Relaxed structures from a DFT study of Si on O's site in HfZrO4 (Cmmm)

They can include metastable forms and reference structures, such as a clean host or a free molecule. Learned potentials proposed many of the starting structures, and made any amorphous part.

A periodic cell (Hf12O47SiZr12, charge +5, atomic moments summing to 0.4 μB), relaxed in r2SCAN:
72
Lattice="6.855 -6.8707 0 -6.855 -6.8707 0 0 0 -9.7154" pbc="T T T"
O 4.728 -6.923 -9.703
O -2.071 -6.816 -9.685
Hf 0.039 -6.819 -9.712
O 2.084 -6.839 -9.687
O -1.334 -3.356 -9.682
O 1.318 -3.41 -9.7
O 1.365 -10.551 -9.559
O -4.847 -6.528 -9.54
Si 1.682 -11.974 -8.768
O 0.225 -12.281 -8.073
O -3.224 -9.044 -8.057
O 3.369 -8.967 -8.053
O -0.054 -8.147 -8.053
Zr 3.403 -6.814 -8.052
O -0.001 -5.525 -8.066
O -3.723 -4.771 -8.069
O 3.44 -4.732 -8.072
Zr 0.05 -3.444 -8.07
O 0.004 -1.301 -8.078
Zr -0.456 -10.077 -8.039
Zr -3.148 -7.06 -7.963
O -4.718 -6.902 -6.553
O 4.821 -6.822 -6.482
O -1.368 -3.449 -6.476
Hf 3.534 -10.197 -6.416
O -2.025 -6.798 -6.366
Hf 0.083 -6.792 -6.396
O 2.118 -6.809 -6.433
Hf 3.346 -3.496 -6.377
O 1.321 -3.409 -6.444
Hf 0.034 -0.078 -6.405
O -1.392 -10.353 -6.344
O 0.086 -12.404 -4.873
O 3.388 -8.961 -4.856
O 0.046 -8.222 -4.867
O -3.539 -4.708 -4.901
O -3.45 -8.943 -4.85
Zr -3.506 -6.831 -4.825
Zr 3.493 -6.819 -4.819
O 0.021 -5.543 -4.788
O 3.41 -4.72 -4.766
Zr -0.015 -3.45 -4.8
O 0.021 -1.309 -4.823
Zr -0.061 -10.31 -4.742
Hf 0.014 -13.686 -3.223
O -1.352 -10.293 -3.187
O 1.315 -10.338 -3.197
Hf 3.39 -10.32 -3.243
Hf -3.483 -10.185 -3.2
Hf 0.026 -6.933 -3.218
O 2.084 -6.86 -3.249
O -4.756 -6.795 -3.17
O -2.088 -6.835 -3.218
O 4.795 -6.814 -3.2
O -1.383 -3.454 -3.226
O 1.323 -3.407 -3.218
O 3.383 -8.902 -1.678
O 0.013 -1.365 -1.662
Zr -0.022 -10.339 -1.611
Zr -3.337 -6.785 -1.631
Zr 3.364 -6.756 -1.647
O 0.002 -5.569 -1.618
O 3.391 -4.693 -1.624
Zr -0.011 -3.504 -1.642
O -0.008 -12.456 -1.52
O -3.493 -8.891 -1.535
O 0.045 -8.234 -1.542
O -3.433 -4.66 -1.519
O -1.4 -10.334 -0.062
Hf 3.568 -10.017 -0.086
Hf -0.172 -0.227 -0.087
Hf 3.353 -3.449 -0.016

A periodic cell (Hf12O47SiZr12, charge +6), relaxed in r2SCAN:
72
Lattice="6.855 -6.8707 0 -6.855 -6.8707 0 0 0 -9.7154" pbc="T T T"
O -1.446 -3.491 -9.707
O 1.232 -10.222 -9.623
O -3.727 -5.076 -8.281
O 0.281 -12.441 -8.167
Zr -0.315 -10.096 -8.217
O 0.021 -1.334 -8.161
O -3.457 -8.98 -8.14
O 3.368 -9.032 -8.101
O -0.536 -8.079 -8.118
Zr 3.302 -6.869 -8.103
O -0.082 -5.582 -8.106
O 3.356 -4.781 -8.113
Zr -0.031 -3.489 -8.133
Zr -2.761 -7.146 -8.049
Si -5.13 -5.244 -7.459
O 1.419 -10.682 -6.701
O -4.825 -6.657 -6.648
O -1.401 -10.38 -6.512
O 4.725 -6.955 -6.521
O 2.078 -6.928 -6.469
O 1.287 -3.469 -6.499
Hf 3.328 -3.481 -6.473
O -1.357 -3.387 -6.48
Hf 0.062 -6.823 -6.419
Hf -0.175 -0.299 -6.391
Hf 3.542 -10.053 -6.342
O -2.023 -6.775 -6.285
O -0.028 -12.528 -4.951
O 0.042 -8.3 -4.959
O -3.531 -8.935 -4.935
Zr -3.541 -6.833 -4.879
O -3.5 -4.71 -4.949
Zr -0.153 -10.407 -4.834
O 3.391 -8.923 -4.784
Zr 3.448 -6.782 -4.822
O 0.039 -5.607 -4.828
O 3.382 -4.723 -4.848
Zr 0.003 -3.542 -4.819
O 0.007 -1.397 -4.786
O -2.098 -6.886 -3.359
O 1.269 -10.374 -3.297
Hf 0.03 -7.019 -3.291
O 2.065 -6.911 -3.282
O -1.421 -3.496 -3.265
Hf -0.003 -13.729 -3.21
Hf 3.357 -10.364 -3.232
O -1.392 -10.334 -3.248
O -4.779 -6.841 -3.24
O 4.768 -6.84 -3.21
O 1.291 -3.424 -3.218
Hf 3.34 -3.36 -3.246
Zr -3.284 -6.865 -1.812
Zr 3.336 -6.864 -1.681
O -0.034 -5.591 -1.729
O 3.34 -4.758 -1.682
Zr 0.027 -10.349 -1.64
O 3.347 -9.005 -1.64
O -3.529 -8.927 -1.576
O -0.052 -8.226 -1.616
O -3.58 -4.793 -1.605
Zr -0.112 -3.478 -1.65
O -0.014 -1.338 -1.593
O 0.083 -12.473 -1.541
O -1.449 -10.406 -0.077
Hf 3.348 -10.249 -0.063
Hf 6.572 -6.97 -0.052
O -2.101 -6.77 -0.146
Hf 0.017 -6.779 -0.118
Hf 3.291 -3.524 -0.068
O 2.023 -6.921 -0.007
O 4.668 -6.861 -0.006
O 1.256 -3.514 -0.033

A periodic cell (Hf12O47SiZr12, charge +2), relaxed in r2SCAN:
72
Lattice="6.855 -6.8707 0 -6.855 -6.8707 0 0 0 -9.7154" pbc="T T T"
Hf -3.281 -10.373 -9.684
O 1.344 -10.259 -9.678
O 2.008 -6.921 -9.698
Hf -3.448 -3.467 -9.693
O -1.333 -3.45 -9.699
O 1.431 -2.905 -9.623
Si -5.26 -8.078 -9.203
O 0.163 -1.256 -8.182
O 0.022 -12.367 -8.141
Zr -0.034 -10.229 -8.06
O 3.429 -9.029 -8.073
O -0.105 -8.143 -8.085
Zr 3.347 -6.931 -8.073
O -0.01 -5.518 -8.077
O -3.403 -4.816 -8.093
O 3.333 -4.81 -8.11
O -3.016 -9.12 -8.01
Zr -3.162 -6.94 -7.995
Zr -0.13 -3.486 -8.018
Hf 0.023 -13.629 -6.491
O 1.33 -10.263 -6.484
O -4.751 -6.882 -6.509
O 4.791 -6.871 -6.524
Hf -3.473 -3.486 -6.454
O 1.348 -3.395 -6.523
O -1.319 -10.441 -6.418
Hf 0.032 -6.877 -6.41
O 2.074 -6.908 -6.442
Hf 3.451 -3.509 -6.449
O -1.353 -3.405 -6.445
O -2.036 -6.911 -6.297
O 0.042 -12.401 -4.868
Zr 3.478 -6.91 -4.857
O 0.02 -5.496 -4.856
Zr 0.084 -3.387 -4.853
O -0.019 -1.29 -4.922
Zr -0.016 -10.274 -4.832
O -3.45 -9.034 -4.845
O 3.439 -9.017 -4.848
O -0.003 -8.164 -4.81
Zr -3.53 -6.926 -4.849
O -3.471 -4.794 -4.84
O 3.41 -4.796 -4.807
O 2.043 -6.888 -3.277
Hf 6.823 -6.889 -3.291
O -1.338 -3.433 -3.251
O -1.341 -10.273 -3.208
O 1.366 -10.264 -3.25
O -4.817 -6.97 -3.21
O 4.729 -6.85 -3.214
O -2.12 -6.849 -3.21
Hf -0.021 -6.781 -3.236
Hf -3.431 -3.471 -3.242
Hf 3.443 -3.462 -3.209
O 1.337 -3.35 -3.19
O 0.043 -12.321 -1.767
Zr -3.407 -6.901 -1.672
Zr -0.09 -3.314 -1.659
Zr 0.085 -10.187 -1.644
O -3.388 -8.997 -1.563
O 3.411 -9.024 -1.613
O -0.033 -8.122 -1.617
Zr 3.292 -6.923 -1.644
O 0.036 -5.461 -1.582
O -3.506 -4.805 -1.583
O 3.354 -4.782 -1.575
O -0.241 -1.249 -1.646
Hf -0.315 -13.39 -0.164
O -1.278 -10.476 -0.053
O 4.622 -6.911 -0.005
O -2.122 -6.829 -0.034
Hf -0.024 -6.813 -0.009

A periodic cell (Hf12O47SiZr12, charge +2), relaxed in r2SCAN:
72
Lattice="6.855 -6.8707 0 -6.855 -6.8707 0 0 0 -9.7154" pbc="T T T"
O -1.381 -10.392 -9.71
O 1.291 -10.142 -9.692
O 2.041 -6.907 -9.698
O -2.096 -6.839 -9.714
Si -4.798 -5.647 -9.056
O 0.481 -12.414 -8.333
Zr -0.089 -10.166 -8.096
O -3.38 -9.114 -8.085
O 3.454 -9.038 -8.145
O -0.235 -8.131 -8.051
Zr 3.401 -6.942 -8.079
O -0.019 -5.558 -8.091
O -3.579 -4.912 -8.067
O 3.382 -4.834 -8.112
Zr -0.029 -3.459 -8.117
O -0.046 -1.313 -8.124
Zr -3.017 -7.189 -7.917
O -1.359 -10.426 -6.483
O 1.316 -10.273 -6.535
Hf 3.411 -10.298 -6.495
O -4.684 -6.986 -6.492
Hf -6.738 -6.944 -6.463
O 2.12 -6.894 -6.465
O 4.854 -6.812 -6.543
O -1.369 -3.493 -6.499
O 1.332 -3.461 -6.508
Hf 0.08 -6.801 -6.409
Hf 3.395 -3.567 -6.445
O -1.987 -6.797 -6.236
O 3.451 -8.964 -4.955
O 0.063 -12.447 -4.889
Zr 0.016 -10.318 -4.864
O -3.437 -9.004 -4.894
O 0.017 -8.216 -4.877
Zr 3.535 -6.863 -4.87
O -3.498 -4.746 -4.877
Zr 0.008 -3.451 -4.87
O 0.042 -1.31 -4.892
Zr -3.494 -6.848 -4.799
O 0.039 -5.544 -4.8
O 3.414 -4.783 -4.808
Hf -0.002 -13.717 -3.252
O -1.353 -10.314 -3.252
Hf 3.427 -10.252 -3.305
O 2.072 -6.929 -3.313
O -1.332 -3.331 -3.301
O 1.332 -10.328 -3.223
Hf -3.446 -10.225 -3.232
O -4.793 -6.86 -3.16
O -2.109 -6.915 -3.191
Hf -0.029 -6.942 -3.248
O 4.777 -6.899 -3.208
O 1.335 -3.426 -3.242
O -3.16 -4.707 -1.817
Zr 3.282 -6.868 -1.678
O 3.386 -4.774 -1.659
Zr -0.044 -3.501 -1.661
O -0.014 -12.463 -1.579
Zr -0.046 -10.324 -1.622
O -3.456 -8.96 -1.566
O 3.37 -8.969 -1.649
O -0.034 -8.205 -1.601
Zr -3.41 -6.781 -1.597
O 0.011 -5.58 -1.643
O 0.031 -1.354 -1.64
Hf 3.39 -10.341 -0.126
Hf 6.595 -7.044 -0.091
Hf 0.003 -6.85 -0.021
O 4.689 -6.874 -0.038
O -1.372 -3.452 -0.011
O 1.308 -3.457 -0.021
Hf 3.374 -3.524 -0.031

A periodic cell (Hf12O47SiZr12, charge +2, atomic moments summing to 1.2 μB), relaxed in r2SCAN:
72
Lattice="6.855 -6.8707 0 -6.855 -6.8707 0 0 0 -9.7154" pbc="T T T"
O 2.046 -6.864 -9.694
O -2.085 -6.809 -9.674
O -1.344 -3.414 -9.692
O 1.416 -3.093 -9.679
Si -4.994 -8.304 -9.157
O 0.368 -1.314 -8.228
O -0.02 -12.393 -8.116
Zr 0.031 -10.258 -8.084
O 3.401 -8.968 -8.095
O -3.694 -8.93 -8.147
O -0.03 -8.17 -8.083
Zr 3.407 -6.888 -8.081
O -0.047 -5.549 -8.057
O -3.389 -4.689 -8.058
O 3.418 -4.75 -8.115
Zr -0.126 -3.534 -8.031
Zr -3.146 -6.667 -7.93
O 1.325 -10.273 -6.463
O -1.386 -10.242 -6.521
O 2.104 -6.886 -6.458
O 4.827 -6.921 -6.528
Hf -6.762 -6.797 -6.47
O -4.712 -6.805 -6.459
O 1.308 -3.46 -6.499
Hf 3.39 -3.458 -6.471
O -1.366 -3.35 -6.469
Hf 3.38 -10.223 -6.422
Hf 0.063 -6.915 -6.402
O -2.013 -6.961 -6.304
O -0.007 -12.402 -4.891
Zr -0.067 -10.273 -4.861
O -3.472 -9.011 -4.865
Zr 3.491 -6.888 -4.855
O -0.018 -5.517 -4.858
O -3.427 -4.765 -4.872
O 3.426 -4.77 -4.914
O 0.002 -1.298 -4.896
O 3.429 -8.984 -4.805
O 0.002 -8.179 -4.79
Zr 0.025 -3.41 -4.845
Zr -3.452 -6.894 -4.727
O 1.333 -10.296 -3.274
O 2.046 -6.855 -3.288
Hf 6.825 -6.879 -3.275
Hf 3.415 -3.453 -3.268
O -1.348 -10.339 -3.24
O -4.839 -6.941 -3.204
Hf -0.085 -6.788 -3.215
O 4.742 -6.849 -3.214
Hf -3.452 -3.531 -3.221
O -1.356 -3.44 -3.24
O 1.324 -3.392 -3.215
O -2.137 -6.864 -3.125
O 0.021 -12.35 -1.681
Zr 0.049 -10.216 -1.666
O -3.298 -9.095 -1.666
Zr 3.287 -6.951 -1.667
Zr -0.08 -3.361 -1.651
O 3.41 -9.015 -1.63
O 0.009 -8.147 -1.614
O 0.036 -5.481 -1.566
O -3.494 -4.781 -1.572
O 3.374 -4.824 -1.65
O -0.151 -1.274 -1.625
Zr -3.617 -6.986 -1.426
Hf -0.193 -13.514 -0.112
Hf 3.571 -3.61 -0.102
O -1.309 -10.337 -0.006
O 1.342 -10.279 0.001
Hf 3.405 -10.304 -0.014
Hf -0.019 -6.857 -0.002
O 4.703 -6.861 -0.021

A periodic cell (Hf12O47SiZr12), relaxed in r2SCAN:
72
Lattice="6.855 -6.8707 0 -6.855 -6.8707 0 0 0 -9.7154" pbc="T T T"
O 2.089 -6.846 -9.704
O -1.374 -3.385 -9.704
Si -4.796 -7.957 -9.107
O -0.059 -12.421 -8.162
O 3.478 -4.717 -8.167
O 0.477 -1.347 -8.235
Zr -0.035 -10.283 -8.128
O 3.378 -8.939 -8.1
O -0.015 -8.183 -8.11
Zr 3.489 -6.814 -8.11
O -3.372 -4.658 -8.09
Zr -0.047 -3.532 -8.098
O -3.698 -8.899 -7.97
Zr -2.964 -6.599 -7.961
O -0.146 -5.59 -8.042
O -1.367 -10.257 -6.507
O 1.329 -10.295 -6.521
Hf 3.398 -10.219 -6.452
O 2.138 -6.869 -6.499
O 4.865 -6.94 -6.535
Hf -6.688 -6.819 -6.522
O -4.666 -6.738 -6.474
O 1.311 -3.543 -6.502
Hf 3.402 -3.475 -6.507
O -1.358 -3.347 -6.497
Hf 0.101 -6.946 -6.42
O -1.957 -7.022 -6.249
O 0.033 -12.427 -4.932
Zr 0 -10.306 -4.882
O -3.496 -9.036 -4.877
Zr 3.502 -6.913 -4.88
O 0.018 -5.545 -4.881
O -3.431 -4.765 -4.892
O 3.445 -4.814 -4.941
Zr 0.005 -3.442 -4.87
O 0.044 -1.318 -4.935
O 3.415 -8.999 -4.814
O 0.077 -8.214 -4.807
Zr -3.441 -6.938 -4.746
O -1.334 -10.397 -3.308
O 1.327 -10.325 -3.253
O 2.081 -6.841 -3.298
O -1.367 -3.489 -3.27
Hf 3.416 -3.531 -3.303
Hf 0.004 -0.028 -3.317
O -4.83 -6.932 -3.212
O -2.1 -6.837 -3.182
Hf -0.076 -6.813 -3.239
O 4.766 -6.832 -3.249
Hf -3.455 -3.568 -3.214
O 1.324 -3.422 -3.237
O -3.192 -9.045 -1.855
O 0.003 -12.37 -1.704
Zr -0.045 -10.23 -1.669
O 3.395 -8.994 -1.667
Zr 3.336 -6.878 -1.676
O -0.167 -1.312 -1.702
O 0.036 -8.165 -1.636
O 0.029 -5.523 -1.629
O -3.498 -4.784 -1.552
O 3.39 -4.772 -1.622
Zr -0.062 -3.397 -1.639
Zr -3.597 -7.046 -1.393
Hf -0.135 -13.577 -0.167
Hf -3.474 -10.176 -0.118
O 1.302 -10.3 -0.026
O -1.379 -10.233 -0.018
Hf 3.381 -10.243 -0.034
O 4.737 -6.971 -0.043
O -1.988 -6.767 -0.028
Hf 0.047 -6.846 -0.032
O 1.295 -3.549 -0.011

A periodic cell (Hf12O47SiZr12, charge -1, atomic moments summing to 0.6 μB), relaxed in r2SCAN:
72
Lattice="6.855 -6.8707 0 -6.855 -6.8707 0 0 0 -9.7154" pbc="T T T"
Si -4.868 -7.728 -9.535
O 3.398 -4.737 -8.173
O -0.087 -12.397 -8.142
Zr -0.087 -10.271 -8.123
O 3.415 -8.979 -8.117
O -0.061 -8.17 -8.128
Zr -3.062 -6.788 -8.053
Zr 3.425 -6.827 -8.099
O -0.078 -5.561 -8.066
O -3.372 -4.746 -8.11
Zr -0.089 -3.422 -8.114
O -0.185 -1.345 -8.106
O -3.079 -9.008 -7.966
O 1.345 -10.297 -6.561
Hf -6.78 -6.88 -6.558
O 1.344 -3.405 -6.554
Hf 3.414 -10.298 -6.494
O -4.733 -6.864 -6.515
Hf 0.055 -6.905 -6.458
O 2.099 -6.896 -6.5
O 4.783 -6.85 -6.507
Hf 3.445 -3.478 -6.517
O -1.315 -10.396 -6.44
O -1.359 -3.47 -6.449
O -1.994 -6.91 -6.286
O 0.047 -12.451 -4.91
Zr 0.062 -10.349 -4.889
O -3.459 -9.033 -4.88
O 3.428 -9.002 -4.87
O 0.054 -8.225 -4.859
Zr -3.496 -6.932 -4.859
Zr 3.476 -6.902 -4.884
O 0.084 -5.542 -4.885
O -3.504 -4.771 -4.886
O 3.417 -4.813 -4.904
Zr 0.053 -3.443 -4.886
O -0.014 -1.329 -4.914
O -1.304 -10.413 -3.325
Hf -0.033 -6.857 -3.276
O 2.065 -6.883 -3.302
O -2.066 -6.844 -3.312
O 4.741 -6.823 -3.251
Hf -3.427 -3.49 -3.252
O -1.347 -3.491 -3.304
Hf 3.456 -3.516 -3.281
Hf -0.013 -0.024 -3.297
O 1.355 -10.305 -3.235
O -4.811 -6.935 -3.238
O 1.353 -3.382 -3.23
O -3.08 -9.034 -1.834
O -0.017 -12.386 -1.696
Zr -0.041 -10.245 -1.665
O 3.392 -8.99 -1.655
Zr 3.314 -6.842 -1.671
O 0.032 -5.529 -1.676
Zr -0.05 -3.385 -1.65
O -0.257 -1.319 -1.71
O 0.008 -8.166 -1.639
Zr -3.398 -6.935 -1.636
O -3.455 -4.774 -1.634
O 3.36 -4.749 -1.608
O -1.364 -10.328 -0.054
Hf -3.47 -10.08 -0.053
O 4.635 -6.931 -0.052
O -1.997 -6.75 -0.079
Hf 6.598 -6.696 -0.104
O 1.306 -10.318 -0.015
Hf 3.375 -10.289 -0.035
O 2.055 -6.878 0.001
Hf 0.036 -6.789 -0.033
O -1.389 -3.473 -0.041
O 1.287 -3.505 -0.009

A periodic cell (Hf12O47SiZr12, charge -1, atomic moments summing to 0.7 μB), relaxed in r2SCAN:
72
Lattice="6.855 -6.8707 0 -6.855 -6.8707 0 0 0 -9.7154" pbc="T T T"
O 2.047 -6.869 -9.701
Hf -3.475 -3.657 -9.71
O 1.3 -3.417 -9.691
Hf 3.374 -3.431 -9.71
Si -5.041 -5.982 -9.275
O 0.239 -12.448 -8.293
Zr -0.056 -10.269 -8.104
O -3.34 -9 -8.068
O 3.39 -9.001 -8.13
Zr 3.401 -6.909 -8.087
O -0.041 -5.588 -8.099
O 3.396 -4.764 -8.095
Zr -0.12 -3.505 -8.097
O -0.135 -1.371 -8.125
O -0.03 -8.206 -8.05
Zr -3.12 -6.905 -8.02
O -2.966 -4.692 -7.94
O -1.334 -10.364 -6.473
O 1.362 -10.35 -6.53
Hf 3.467 -10.263 -6.469
Hf -6.75 -6.93 -6.533
O 2.103 -6.866 -6.466
O 4.814 -6.826 -6.529
O 1.343 -3.453 -6.541
Hf 3.416 -3.441 -6.471
O -4.735 -6.908 -6.399
Hf 0.046 -6.848 -6.429
O -1.3 -3.338 -6.389
O -1.972 -6.852 -6.244
O -0.025 -12.433 -4.935
Zr 0.061 -10.326 -4.874
O -3.466 -8.981 -4.856
O 3.446 -8.931 -4.867
O 0.064 -8.233 -4.866
Zr 3.483 -6.829 -4.868
Zr 0.075 -3.436 -4.86
O 0.031 -1.314 -4.913
Zr -3.438 -6.82 -4.784
O 0.055 -5.547 -4.824
O -3.438 -4.712 -4.846
O 3.429 -4.741 -4.842
Hf -0.021 -13.711 -3.318
O -1.336 -10.283 -3.281
O 2.062 -6.881 -3.293
O -1.303 -3.401 -3.285
O 1.352 -10.382 -3.218
Hf -3.416 -10.247 -3.218
Hf 3.464 -10.233 -3.235
O -2.083 -6.917 -3.196
Hf -0.07 -6.936 -3.238
O 4.736 -6.912 -3.232
O -4.842 -6.796 -3.226
O 1.37 -3.452 -3.223
O -3.188 -4.724 -1.756
O -0.002 -1.408 -1.77
O -0.258 -12.466 -1.688
Zr 3.289 -6.89 -1.657
Zr -0.05 -10.396 -1.634
O -3.482 -8.97 -1.596
O 3.383 -8.99 -1.582
O 0.033 -8.249 -1.64
O 0.043 -5.607 -1.623
O 3.391 -4.748 -1.62
Zr -0.008 -3.553 -1.646
Zr -3.569 -6.791 -1.502
Hf -0.286 -0.317 -0.174
O -2.005 -6.942 -0.072
O -1.353 -3.398 -0.065
O -1.374 -10.31 0
O 1.303 -10.234 -0.004
Hf -0.001 -6.964 -0.014
O 4.643 -6.806 -0.024

A periodic cell (Hf12O47SiZr12, charge -2), relaxed in r2SCAN:
72
Lattice="6.855 -6.8707 0 -6.855 -6.8707 0 0 0 -9.7154" pbc="T T T"
Hf -3.418 -10.299 -9.706
Hf 0.008 -7.166 -9.706
O 2.028 -6.879 -9.687
O 1.338 -3.488 -9.692
Si -5.008 -5.679 -9.572
Zr 0.104 -10.532 -8.157
O -3.406 -8.957 -8.096
O 3.41 -8.995 -8.104
Zr 3.404 -6.885 -8.058
O -0.055 -5.656 -8.123
O 3.428 -4.76 -8.08
Zr -0.076 -3.563 -8.102
O -0.033 -1.391 -8.13
O -0.09 -8.289 -7.996
Zr -3.257 -6.826 -8.024
O -0.514 -12.514 -7.943
O -2.918 -4.701 -7.943
O 1.407 -10.434 -6.51
Hf -3.375 -10.29 -6.483
O -1.31 -10.309 -6.455
O -4.799 -6.865 -6.475
Hf -0.017 -6.929 -6.464
O 2.046 -6.859 -6.484
O 1.382 -3.481 -6.538
Hf -3.342 -3.404 -6.468
Hf -0.02 -0.078 -6.497
O 4.704 -7.026 -6.415
O -1.262 -3.333 -6.386
O -2.073 -6.873 -6.317
O -0.046 -12.472 -4.866
Zr 0.036 -10.356 -4.883
O 3.382 -8.961 -4.859
O 0.015 -5.564 -4.857
O -3.399 -4.737 -4.851
Zr 0.134 -3.461 -4.856
O 0.044 -1.36 -4.855
O -3.485 -8.974 -4.85
O 0.056 -8.244 -4.848
Zr 3.384 -6.855 -4.847
Zr -3.531 -6.829 -4.824
O 3.44 -4.743 -4.847
O -1.315 -10.285 -3.266
O 4.686 -6.987 -3.255
O -2.118 -6.874 -3.292
O -1.261 -3.362 -3.295
O 1.399 -10.423 -3.21
Hf -3.381 -10.263 -3.21
Hf -0.077 -6.9 -3.239
O 2.016 -6.867 -3.24
Hf 6.788 -6.926 -3.24
O -4.836 -6.817 -3.188
O 1.393 -3.474 -3.185
Hf -3.347 -3.38 -3.247
O -0.415 -12.482 -1.762
O -3.022 -4.703 -1.766
O -0.104 -8.268 -1.719
Zr 0.056 -10.454 -1.618
O -3.45 -8.952 -1.59
O 3.409 -8.981 -1.616
Zr 3.312 -6.885 -1.635
Zr -3.412 -6.765 -1.603
O -0.017 -5.638 -1.58
O 3.42 -4.751 -1.621
Zr -0.021 -3.549 -1.606
O 0.008 -1.376 -1.602
O -1.333 -10.365 -0.003
O 1.298 -9.75 -0.048
O -2.08 -7.004 -0.005
Hf 6.602 -7.002 -0.019
O 4.619 -6.88 -0.02
Hf -3.488 -3.539 -0.005
O -1.347 -3.393 -0.022

A periodic cell (Hf24O95SiZr24, charge -2), relaxed in r2SCAN:
144
Lattice="-13.71 0 0 -6.855 -6.8707 9.7154 -6.855 6.8707 9.7154" pbc="T T T"
Zr -10.213 -0.118 1.667
Zr -3.489 -0.009 1.657
O -14.174 -1.246 1.765
Hf -13.746 0.047 3.228
O -11.655 -0.05 3.238
O -8.93 0.001 3.332
Hf -6.875 0.015 3.263
O -4.804 -0.03 3.261
O -15.856 0.128 3.286
O -3.449 2.096 4.827
Zr -6.776 -3.423 4.86
O -17.122 -2.127 4.876
O -10.262 -2.13 4.875
O -13.723 -1.299 4.86
O -6.839 -1.318 4.858
Zr -10.342 -0.028 4.872
Zr -3.449 -0.018 4.876
O -13.663 1.34 4.874
O -6.814 1.345 4.862
O -10.309 2.101 4.861
Zr -6.821 3.458 4.897
O -14.987 3.306 6.393
Hf -17.108 -3.476 6.495
O -15.033 -3.444 6.457
O -12.344 -3.407 6.484
Hf -10.255 -3.443 6.481
O -8.171 -3.414 6.482
O -5.475 -3.415 6.519
O -15.788 0.009 6.475
Hf -13.706 0.017 6.476
O -11.631 -0.006 6.518
O -8.949 -0.018 6.458
Hf -6.869 0.015 6.497
O -4.774 0.002 6.511
Hf -17.066 3.384 6.463
Hf -10.239 3.43 6.475
O -8.171 3.436 6.468
O -12.335 3.462 6.501
O -5.451 3.539 6.51
O -16.665 4.681 7.944
O -6.952 1.406 7.976
O -13.716 -5.538 8.083
O -6.858 -5.488 8.12
O -17.14 -4.819 8.099
O -10.302 -4.758 8.105
Zr -13.698 -3.419 8.084
Zr -6.843 -3.312 8.109
O -17.096 -2.143 8.103
O -10.249 -2.105 8.108
O -13.716 -1.316 8.096
O -6.844 -1.23 8.149
Zr -17.112 -0.011 8.104
Zr -10.227 0.008 8.106
O -13.694 1.324 8.103
O -17.124 2.095 8.089
O -10.268 2.125 8.101
Zr -13.764 3.452 8.097
Zr -6.767 3.61 8.144
O -10.293 4.764 8.085
O -13.749 5.562 8.093
O -11.679 -6.861 9.714
O -15.817 -6.791 9.718
Hf -13.731 -6.847 9.716
O -9.089 -6.847 9.717
Hf -7.109 -6.752 9.716
Hf -17.12 -3.498 9.716
O -15.04 -3.454 9.716
O -19.199 -3.406 9.716
O -12.357 -3.419 9.716
Hf -10.281 -3.441 9.716
O -8.197 -3.43 9.716
O -18.459 -0.015 9.716
O -15.768 -0.006 9.716
Hf -13.68 0.016 9.716
O -11.6 -0.014 9.715
O -8.891 0.081 9.716
Hf -20.481 0.352 9.716
O -19.287 2.747 9.717
O -15.049 3.358 9.722
Hf -17.182 3.471 9.717
O -12.371 3.454 9.712
Hf -10.272 3.45 9.715
O -8.188 3.492 9.716
Si -18.764 5.557 9.707
O -20.564 -5.49 11.312
O -13.713 -5.538 11.349
O -17.145 -4.818 11.331
O -10.302 -4.758 11.328
Zr -13.695 -3.419 11.348
Zr -20.555 -3.312 11.323
O -17.096 -2.143 11.329
O -10.249 -2.104 11.324
O -13.716 -1.316 11.335
O -20.554 -1.231 11.283
Zr -17.114 -0.011 11.328
Zr -10.229 0.008 11.325
O -13.688 1.323 11.329
O -17.125 2.094 11.343
O -10.271 2.125 11.33
Zr -13.743 3.449 11.333
Zr -20.475 3.609 11.288
O -10.296 4.765 11.346
O -13.745 5.561 11.339
O -20.662 1.406 11.456
O -16.683 4.683 11.489
Hf -17.106 -3.476 12.936
O -21.88 -3.413 12.949
O -19.185 -3.415 12.912
O -12.343 -3.406 12.949
Hf -20.58 0.014 12.934
O -18.485 0.001 12.921
O -11.632 -0.006 12.913
O -19.162 3.54 12.922
O -12.332 3.461 12.935
O -15.032 -3.444 12.974
Hf -10.252 -3.442 12.951
O -22.659 -0.018 12.973
O -15.788 0.009 12.956
Hf -13.708 0.016 12.956
O -14.986 3.311 13.031
O -21.881 3.435 12.963
Hf -17.065 3.383 12.969
Hf -10.237 3.43 12.956
Zr -20.531 3.458 14.535
Zr -20.478 -3.424 14.573
O -23.972 -2.129 14.558
O -17.125 -2.127 14.555
O -20.547 -1.318 14.573
O -13.721 -1.299 14.571
Zr -17.159 -0.018 14.555
Zr -10.343 -0.027 14.56
O -20.523 1.345 14.57
O -13.664 1.341 14.557
O -17.159 2.095 14.605
O -10.307 2.101 14.57
O -22.638 0.002 16.096
O -15.854 0.127 16.143
Hf -20.582 0.016 16.168
O -18.513 -0.03 16.172
Hf -13.743 0.049 16.204
O -11.654 -0.049 16.195
O -14.174 -1.243 17.667
Zr -23.913 -0.119 17.765
Zr -17.193 -0.01 17.774
